Crystal record: TiSn3S7Se (Pm)

The starting structure is that of SnS2 (P-3m1), with 1/8 of the S replaced by Se and 1/4 of the Sn replaced by Ti in one ordered arrangement.

The geometry is from HSE06+D3 (VASP, 450 eV cutoff) under symmetry constraints. Single-point runs followed with TM (VASP). Values from r2SCAN+D3(BJ) (VASP) follow a separate relaxation.

Computing times, on virtual CPUs of a shared Intel Xeon server
Method | k-points | One run
HSE06+D3 (VASP) | 2×4×1 | 4.4 min on 8 CPUs
r2SCAN+D3(BJ) (VASP) | 6×10×3 | 2.4 min on 12 CPUs
TM (VASP) | 6×10×3 | 6.3 min on 6 CPUs
One run is the wall time to compute the 12-atom cell from scratch, at fixed geometry with those k-points, plus any analysis of its bands, orbitals and charges, which differs between methods. Semilocal runs correct the energies, forces and stresses of HSE06+D3 (VASP) for a coarse k-mesh, and a single run's time leaves them out.

The formation energy's elemental references include the S8 molecule. HSE06+D3 (VASP): In tests on layered crystals, this functional mostly had a layer's own lattice within 1%, but put the layers 2 to 3% too far apart. TM is Tao and Mo's meta-GGA, which comes from an expansion of the density matrix. TM typically makes a semiconductor's gap 1.0 eV too narrow. The HSE06+D3 k-mesh is coarse, which can put its gap about 0.1 eV off.

data_TiSn3S7Se
_symmetry_space_group_name_H-M 'Pm'
_symmetry_Int_Tables_number 6
_cell_length_a 6.059
_cell_length_b 3.604
_cell_length_c 12.594
_cell_angle_alpha 90
_cell_angle_beta 90.82
_cell_angle_gamma 90
loop_
_atom_site_label
_atom_site_fract_x
_atom_site_fract_y
_atom_site_fract_z
S1 0.7588 0 0.1648
S2 0.2365 0.5 0.0804
S3 0.7676 0.5 0.4179
S4 0.2443 0 0.3314
S5 0.7702 0 0.6716
S6 0.7553 0.5 0.9108
S7 0.217 0 0.8275
Ti1 0.9816 0.5 0.7536
Se1 0.26 0.5 0.596
Sn1 0.9959 0 0.9965
Sn2 0.0017 0.5 0.2485
Sn3 0.011 0 0.5009

Band gap (eV): HSE06+D3 gives 0.90, r2SCAN+D3(BJ) gives 0.38, TM gives 0.30
Formation energy (eV/atom): r2SCAN+D3(BJ) gives −0.765
Volume per atom (Å³): HSE06+D3 gives 22.92, r2SCAN+D3(BJ) gives 22.59

In HSE06+D3 the conduction edge is mainly Ti d and Sn s. Rev-vdW-DF2 in the program VASP disagrees on the band gap, giving 0.00 eV. Local-orbital LDA in the program SIESTA disagrees on the band gap, giving 0.05 eV.